Relaxed structures: Ba2BiNbO6

In Ba2BiNbO6, every Ba atom was replaced by Ca or Pb. Each began in the structure of Ba2BiNbO6, and the atoms and the lattice relaxed within its symmetry.

Ca2BiNbO6 (P4/mmm), unstable to distortion according to a learned potential, relaxed in PBE (GPAW):
{"group": "P4/mmm", "cell": {"a": 4.237, "c": 8.407}, "sites": [["Bi", "1a", 0, 0, 0], ["Ca", "2h", 0.5, 0.5, 0.2564], ["Nb", "1b", 0, 0, 0.5], ["O", "2e", 0, 0.5, 0.5], ["O", "2f", 0, 0.5, 0], ["O", "2g", 0, 0, 0.273]]}

Pb2BiNbO6 (P4/mmm), unstable to distortion according to a learned potential, relaxed in PBE (GPAW):
{"group": "P4/mmm", "cell": {"a": 4.271, "c": 8.504}, "sites": [["Bi", "1a", 0, 0, 0], ["Nb", "1b", 0, 0, 0.5], ["O", "2e", 0, 0.5, 0.5], ["O", "2f", 0, 0.5, 0], ["O", "2g", 0, 0, 0.274], ["Pb", "2h", 0.5, 0.5, 0.2531]]}

Pb2BiNbO6 (P4/mmm), held on the lattice of Ba2BiNbO6, relaxed in PBE (GPAW):
{"group": "P4/mmm", "cell": {"a": 4.324, "c": 8.645}, "sites": [["Bi", "1a", 0, 0, 0], ["Nb", "1b", 0, 0, 0.5], ["O", "2e", 0, 0.5, 0.5], ["O", "2f", 0, 0.5, 0], ["O", "2g", 0, 0, 0.2769], ["Pb", "2h", 0.5, 0.5, 0.2512]]}
